Monoclinic ZrSi6C3Ge4 from first principles

ZrSi6C3Ge4 was derived from SnSi6C3Ge4 (Cm; itself made from SiGe by substitution) by replacing Sn by Zr.

Method
The geometry is from PBEsol (VASP, 520 eV cutoff) under symmetry constraints. Values from the machine-learned potential SevenNet-0 follow a separate relaxation.

Computing times, on virtual CPUs of a shared Intel Xeon server
Method | k-points | One run
PBEsol (VASP) | 10×10×2 | not given
MS1 (VASP) | 10×10×2 | not given
r2SCAN (GPAW) | 10×10×2 | 4.8 min on 8 CPUs
SevenNet-0 | n/a | under 1 s on 1 CPU
One run is the wall time to compute the 14-atom cell from scratch, at fixed geometry with those k-points, plus any analysis of its bands, orbitals and charges, which differs between methods.

A machine-learned potential finds that this structure, once disturbed, distorts and gains at least 16 meV per atom. The formation energy's elemental references include diamond-cubic C. The density of states is a broadened average over interpolated bands, and can be 20% or more from the value at the Fermi level itself.

Structure
The crystal is monoclinic (Cm). Its primitive cell in extended XYZ format, in Å:
14
Lattice="-5.4691 1.5324 -0.1364 -5.4691 -1.5324 -0.1364 -0.9055 0 12.5907" pbc="T T T"
C -5.107 0 0.78
C -2.967 0 12.132
C -10.887 0 10.719
Si -1.071 0 12.512
Si -5.771 0 2.561
Si -9.012 0 11.01
Si -3.234 0 1.011
Si -8.731 0 4.907
Si -5.699 0 9.756
Ge -11.065 0 4.422
Ge -7.962 0 8.913
Ge -8.108 0 2.611
Ge -4.819 0 7.441
Zr -1.887 0 6.823

Stability
At 0 K, SevenNet-0 finds it unstable, with imaginary vibration in a supercell of 56 atoms (down to 114i cm⁻¹).

Properties
Property | Method and value
Formation energy (eV/atom) | PBEsol gives 0.019, SevenNet-0 gives 0.002
Volume per atom (Å³) | PBEsol gives 15.10, SevenNet-0 gives 15.03
Bulk modulus (GPa) | SevenNet-0 gives 110
Density of states within 0.4 eV of E_F (states/eV per atom) | PBEsol gives 0.24

It has no band gap in PBEsol. The tight-binding model GFN1-xTB has no result, as it failed a test of convergence.